Relaxed structures: SnSi4C2Ge3

In SnSi4C2Ge3, one Si atom in 12 (next to 2 C) was replaced by Al or Bi. All runs used one cell of 30 atoms, in which the atoms and the lattice relaxed.

SnSi4C2Ge3 (Cm), relaxed in r2SCAN:
{"group": "Cm", "cell": {"a": 6.357, "b": 18.512, "c": 3.542, "beta": 123.85}, "sites": [["C", "4b", 0.2612, 0.395, 0.2604], ["Ge", "2a", 0.191, 0, 0.1925], ["Ge", "4b", 0.2566, 0.1994, 0.2565], ["Si", "4b", 0.0426, 0.3134, 0.0424], ["Si", "4b", 0.4459, 0.3935, 0.9455], ["Sn", "2a", 0.0466, 0.5, 0.0482]]}

SnSi4C2Ge3 (Cm), relaxed in PBEsol:
{"group": "Cm", "cell": {"a": 6.341, "b": 18.547, "c": 3.486, "beta": 123.24}, "sites": [["C", "4b", 0.2382, 0.1054, 0.7378], ["Ge", "2a", 0.3125, 0.5, 0.8119], ["Ge", "4b", 0.2461, 0.3006, 0.7458], ["Si", "4b", 0.0565, 0.107, 0.0569], ["Si", "4b", 0.4552, 0.1866, 0.9557], ["Sn", "2a", 0.4456, 0, 0.9457]]}

Al substituting for Si (next to 2 C) in SnSi4C2Ge3 (Cm), 1 in 12, relaxed in r2SCAN:
30
Lattice="-3.5406 0.0007 -5.3134 -7.0837 -0.0004 5.315 1.77 9.2594 2.6556" pbc="T T T"
Sn -5.278 0.004 -2.397
Sn -1.75 0.004 -2.42
Si -1.763 3.441 -2.437
Si -5.311 3.466 -2.393
Ge -1.767 9.255 -1.65
C -1.776 1.938 -1.256
Ge -1.76 5.546 -1.318
Ge -5.312 5.59 -1.26
C -5.306 1.943 -1.242
Si -7.094 1.995 -0.256
Si -3.535 1.979 -0.247
Si -7.137 5.813 0.216
Si -3.496 5.818 0.223
Si 0.006 5.79 0.222
Ge -7.088 0.014 0.995
C -7.216 7.328 1.335
Ge -7.074 3.719 1.366
Ge -3.54 3.716 1.393
Ge -0.015 3.7 1.385
C -3.408 7.328 1.352
C 0 7.315 1.385
Si -8.873 7.28 2.343
Al -5.323 7.251 2.293
Si -1.742 7.286 2.357
Si -5.325 3.44 2.901
Ge -1.763 9.249 3.702
Ge -5.327 5.527 4.007
C -5.315 1.927 4.051
Si -7.08 1.976 5.044
Sn -3.588 9.258 5.551

Al substituting for Si (next to 2 C) in SnSi4C2Ge3 (Cm), 1 in 12, relaxed in PBEsol:
30
Lattice="-3.4656 -0.0006 -5.3531 -6.9223 0.0012 5.3472 1.7323 9.3004 2.6779" pbc="T T T"
Sn -5.159 0.005 -2.362
Sn -1.721 0.008 -2.359
Si -5.195 3.477 -2.388
Si -1.72 3.46 -2.429
Ge -1.718 9.297 -1.682
Ge -1.711 5.577 -1.353
C -1.736 1.97 -1.256
Ge -5.194 5.611 -1.295
C -5.193 1.958 -1.246
Si -6.941 2.003 -0.279
Si -3.459 2 -0.269
Si -6.986 5.84 0.232
Si -3.413 5.842 0.245
Si 0.006 5.81 0.261
Ge -6.959 0.008 0.984
Ge -6.914 3.734 1.343
C -7.053 7.358 1.326
Ge -3.458 3.73 1.379
Ge -0.01 3.704 1.377
C 0.001 7.33 1.404
C -3.334 7.35 1.358
Si -8.675 7.309 2.343
Al -5.207 7.282 2.281
Si -1.701 7.308 2.365
Sn -5.232 0.003 2.943
Si -5.207 3.454 2.94
Ge -1.701 9.293 3.698
Ge -5.214 5.557 4.003
C -5.195 1.94 4.074
Si -6.92 1.994 5.057

Bi substituting for Si (next to 2 C) in SnSi4C2Ge3 (Cm), 1 in 12, relaxed in r2SCAN:
30
Lattice="-3.6972 0.0056 -5.2931 -7.4014 -0.0083 5.298 1.8505 9.2265 2.6351" pbc="T T T"
Si -1.849 3.398 -2.458
Sn -5.432 0.028 -2.397
Si -5.529 3.468 -2.334
Ge -1.851 9.226 -1.672
Ge -1.831 5.512 -1.356
C -5.513 1.933 -1.201
C -1.873 1.917 -1.247
Ge -5.508 5.622 -1.176
Si -7.42 2.001 -0.306
Si -3.677 1.971 -0.193
Si -7.499 5.809 0.193
Si -3.54 5.821 0.216
Si -0.06 5.758 0.231
Sn -0.049 9.214 0.215
Ge -7.454 0.143 1.096
C -7.915 7.324 1.185
C -3.158 7.338 1.236
Ge -7.411 3.698 1.36
Ge -3.658 3.732 1.439
Ge -0.038 3.668 1.41
C -0.007 7.281 1.385
Bi -5.557 7.196 2.189
Si -9.391 7.254 2.291
Si -1.686 7.275 2.355
Si -5.572 3.388 2.817
Ge -1.798 9.2 3.765
C -5.554 1.911 4.004
Ge -5.619 5.352 4.133
Si -7.403 1.956 5.009
Sn -3.765 9.212 5.48

Bi substituting for Si (next to 2 C) in SnSi4C2Ge3 (Cm), 1 in 12, relaxed in PBEsol:
30
Lattice="-3.6717 0.0088 -5.2931 -7.3523 -0.0113 5.2993 1.8376 9.2031 2.6297" pbc="T T T"
Ge -3.671 0.014 -4.315
Si -1.832 3.376 -2.46
Sn -5.384 0.034 -2.367
Si -5.49 3.454 -2.318
Ge -1.815 5.491 -1.365
C -5.47 1.924 -1.182
C -1.856 1.912 -1.236
Ge -5.466 5.607 -1.172
Si -7.373 2.007 -0.338
Si -3.647 1.98 -0.208
Si -0.068 5.748 0.245
Si -7.451 5.8 0.185
Si -3.509 5.812 0.222
Sn -0.051 9.192 0.24
Ge -7.425 0.141 1.07
C -7.861 7.314 1.175
C -3.132 7.328 1.238
Ge -7.365 3.689 1.343
Ge -3.629 3.728 1.441
Ge -0.043 3.655 1.408
C -0.005 7.268 1.391
Bi -5.525 7.151 2.16
Si -9.326 7.23 2.29
Si -1.668 7.252 2.36
Si -5.542 3.365 2.809
Ge -1.774 9.188 3.759
C -5.524 1.899 4.005
Ge -5.595 5.322 4.131
Si -7.349 1.965 4.982
Sn -3.752 9.191 5.479
